Ba2CoSbO6 (Fm-3m)

This crystal was modelled from Ba2NiSbO6 (Fm-3m) by replacing Ni by Co.

Our DFT code relaxed the cell in r2SCAN, with our DFT code's soft PAW datasets, plane waves to 500 eV, Gaussian smearing of 0.1 eV. A copy was also relaxed with PBEsol (our DFT code) and the machine-learned potential PET-OMat-S.

Computing times, on virtual CPUs of a shared AMD EPYC server
Method | k-points | One run
r2SCAN (our DFT code) | 7×7×7 | 48 s on 1 CPU
r2SCAN (VASP) | 7×7×7 | not given
PBEsol (our DFT code) | 7×7×7 | 33 s on 1 CPU
SCAN (VASP) | 7×7×7 | not given
r2SCAN-L (VASP) | 7×7×7 | not given
PET-OMat-S | n/a | under 1 s on 1 CPU
PBEsol+DMFT (w2dynamics) | 12×12×12 | not given
One run is the wall time to compute the 10-atom cell from scratch, at fixed geometry with those k-points, plus any analysis of its bands, orbitals and charges, which differs between methods. DMFT's k-points and times are for primitive cells, which can have fewer atoms, and one run covers its bands and all the iterations of its loop.

A machine-learned potential finds that this structure, once disturbed, distorts and gains at least 15 meV per atom. r2SCAN often misses the gap of magnetic compounds like this one. Bulk Ba2CoSbO6 was computed with parallel spins. At its relaxed geometry under PBEsol, the lower of two antiparallel starts ends about 75 meV per magnetic atom lower, so the moment, gap and stability given are not the ground state's. A review of the runs doubts the band gap from r2SCAN (our DFT code) and SCAN (VASP), as the run may have ended in a false, metastable or unconverged electronic or spin state.

The crystal is cubic (Fm-3m). Its primitive cell in extended XYZ format, in Å:
10
Lattice="0 4.0448 4.0448 4.0448 0 4.0448 4.0448 4.0448 0" pbc="T T T"
O 2.045 4.045 4.045
O 6.045 4.045 4.045
O 4.045 2.045 4.045
O 4.045 6.045 4.045
O 4.045 4.045 2.045
O 4.045 4.045 6.045
Co 0 0 0
Sb 4.045 4.045 4.045
Ba 2.022 2.022 2.022
Ba 6.067 6.067 6.067

Property | r2SCAN | PBEsol | PET-OMat-S
Formation energy (eV/atom) | −2.162 | −1.972 | n/a
Spin moment per atom (μB) | 0.40 | 0.39 | n/a
Volume per atom (Å³) | 13.24 | 13.06 | 13.72
Bulk modulus (GPa) | n/a | 141 | n/a

It has no band gap in r2SCAN, and the states at the Fermi level are mainly Co d. The hybrid HSE06 in our DFT code has no result, as its electronic state failed the program's own checks. The hybrid HSE06 in the program VASP has no result, as it failed a test of convergence. Dynamical mean-field theory (PBEsol+DMFT in w2dynamics; U = 8.1 eV and J = 0.88 eV on Co d; a static U of 8 eV on O p and 2 eV on Sb p) describes the paramagnet at 600 K. Such results depend on U and J, and a gap is typically 0.6 eV off. The paramagnet is an insulator, whose states are 60% Co d just below the gap and 81% just above. It has a gap of about 3.3 eV and unscreened d moments of up to 3.7 μB.

At 0 K, r2SCAN finds it unstable in this magnetic order, though r2SCAN in the program VASP finds no imaginary vibration at the zone centre.